Computed properties of BaPd2Au (R-3m)

The starting structure is a calculated one from the Alexandria database (agm005789387).

Structure relaxed by r2SCAN in our DFT code. Relaxed separately: PBEsol (our DFT code).

Computing times, on virtual CPUs of a shared AMD EPYC server
Method | k-points | One run
r2SCAN (our DFT code) | 11×11×11 | 92 s on 1 CPU
PBEsol (our DFT code) | 11×11×11 | 56 s on 1 CPU
SCAN (GPAW) | 11×11×11 | not given
HSE06 (our DFT code) | 9×9×9 | 57 s on 8 CPUs
One run is the wall time to compute the 4-atom cell from scratch, at fixed geometry with those k-points, plus any analysis of its bands, orbitals and charges, which differs between methods.

The plasma energy is the unscreened one, from the bands' slopes on the Fermi surface, which was sampled on a fine grid of its own, and not on the k-mesh. It is not the plasmon's energy, which is shifted by transitions between bands. Among metals that have been measured, Drude fits to optical data mostly come within 10% of such values for simple and noble metals. They are up to about 40% lower for transition metals and their compounds, and lower still for strongly correlated ones. The mean over directions is a root mean square, and can be far from the value in any one direction: here the values in the basal plane and along c differ by a factor of up to 2.4. Spin-orbit coupling can matter with Au: in tests on metals with 5d elements, it lowered the plasma energy by 5% typically and 17% at most. The resistivity is only the part that phonons cause in a perfect, ordered crystal, by the Boltzmann equation with harmonic phonons and no thermal expansion. In tests, half of 74 compounds measured 1.1 to 2 times r2SCAN's value, or 1.2 to 2.1 times PBEsol's, in part from their defects. A quarter measured more, carbides often several times as much, and a few about a third less than was computed. Spin-orbit coupling is left out, and can matter with Au: in tests with Ta, W, Re, Ir and Pt, leaving it out put the resistivity 4 to 36% low. The mean over directions is the inverse of the mean conductivity, and is near a polycrystal's value.

Property | r2SCAN | PBEsol
Formation energy (eV/atom) | −0.573 | −0.482
Volume per atom (Å³) | 24.70 | 23.95
Resistivity from phonons at 300 K (mean over directions), in μΩ cm | 9.2 | 9.3
Drude plasma energy (mean over directions), in eV | 5.17 | 5.14

It has no band gap in r2SCAN. It has none in HSE06 either.

At 0 K, r2SCAN finds no imaginary vibration in a supercell of 256 atoms.

data_BaPd2Au
_symmetry_space_group_name_H-M 'R-3m'
_symmetry_Int_Tables_number 166
_cell_length_a 4.667
_cell_length_b 4.667
_cell_length_c 15.713
_cell_angle_alpha 90
_cell_angle_beta 90
_cell_angle_gamma 120
loop_
_atom_site_label
_atom_site_fract_x
_atom_site_fract_y
_atom_site_fract_z
Pd1 0 0 0.1891
Ba1 0 0 0
Au1 0 0 0.5